Relaxed structures: Li2ClBr

In Li2ClBr, one Li atom in 16 (next to 2 Br and 4 Cl) was replaced by Mg, Ca or Pb. All runs used one cell of 32 atoms, in which the atoms and the lattice relaxed.

Mg substituting for Li (next to 2 Br and 4 Cl) in Li2ClBr (P4/mmm), 1 in 16, spin-polarized, relaxed in PBE (VASP):
{"group": "I4/mmm", "cell": {"a": 10.767, "c": 10.918}, "sites": [["Br", "4d", 0, 0.5, 0.25], ["Br", "4e", 0, 0, 0.2648], ["Br", "8f", 0.25, 0.25, 0.25], ["Cl", "8i", 0, 0.2638, 0], ["Cl", "8j", 0, 0.2509, 0.5], ["Li", "2b", 0, 0, 0.5], ["Li", "4c", 0, 0.5, 0], ["Li", "8h", 0.2498, 0.2498, 0], ["Li", "16n", 0, 0.2531, 0.2607], ["Mg", "2a", 0, 0, 0]]}

Ca substituting for Li (next to 2 Br and 4 Cl) in Li2ClBr (P4/mmm), 1 in 16, relaxed in PBE (VASP):
{"group": "I4/mmm", "cell": {"a": 10.85, "c": 11.177}, "sites": [["Br", "4d", 0, 0.5, 0.25], ["Br", "4e", 0, 0, 0.2631], ["Br", "8f", 0.25, 0.25, 0.25], ["Ca", "2a", 0, 0, 0], ["Cl", "8i", 0, 0.254, 0], ["Cl", "8j", 0, 0.2528, 0.5], ["Li", "2b", 0, 0, 0.5], ["Li", "4c", 0, 0.5, 0], ["Li", "8h", 0.2494, 0.2494, 0.5], ["Li", "16n", 0, 0.2555, 0.2713]]}

Pb substituting for Li (next to 2 Br and 4 Cl) in Li2ClBr (P4/mmm), 1 in 16, spin-polarized, relaxed in PBE (VASP):
32
Lattice="-7.4094 0.0041 6.1392 0.0818 -7.5424 6.245 0.0662 7.5351 6.235" pbc="T T T"
Br -0.1 -0.004 3.604
Li -1.895 -1.957 3.726
Br -3.809 0 3.708
Li -1.897 1.956 3.72
Cl -1.827 -2.13 6.142
Cl -1.825 2.134 6.137
Li -3.07 0.004 6.248
Li -3.642 -3.915 6.386
Li -3.647 3.915 6.383
Br 0.034 -0.006 8.697
Br -3.806 0 8.878
Br -3.664 -3.888 9.024
Br -3.669 3.881 9.023
Br 0.084 -3.797 9.147
Br 0.081 3.777 9.159
Li -1.789 -1.92 9.364
Li -1.791 1.905 9.378
Li -5.545 -1.962 9.612
Li -5.556 1.958 9.606
Li -5.563 -5.635 9.865
Li -5.581 5.63 9.857
Li -3.621 -0.001 11.707
Cl -1.998 -1.838 11.79
Cl -1.989 1.835 11.803
Cl -5.39 -1.802 12.047
Cl -5.388 1.793 12.044
Cl -5.52 -5.178 12.245
Cl -5.54 5.168 12.239
Li -6.982 -0.007 12.292
Li -7.118 -3.415 12.703
Li -7.116 3.394 12.721
Pb -7.233 -0.009 18.562
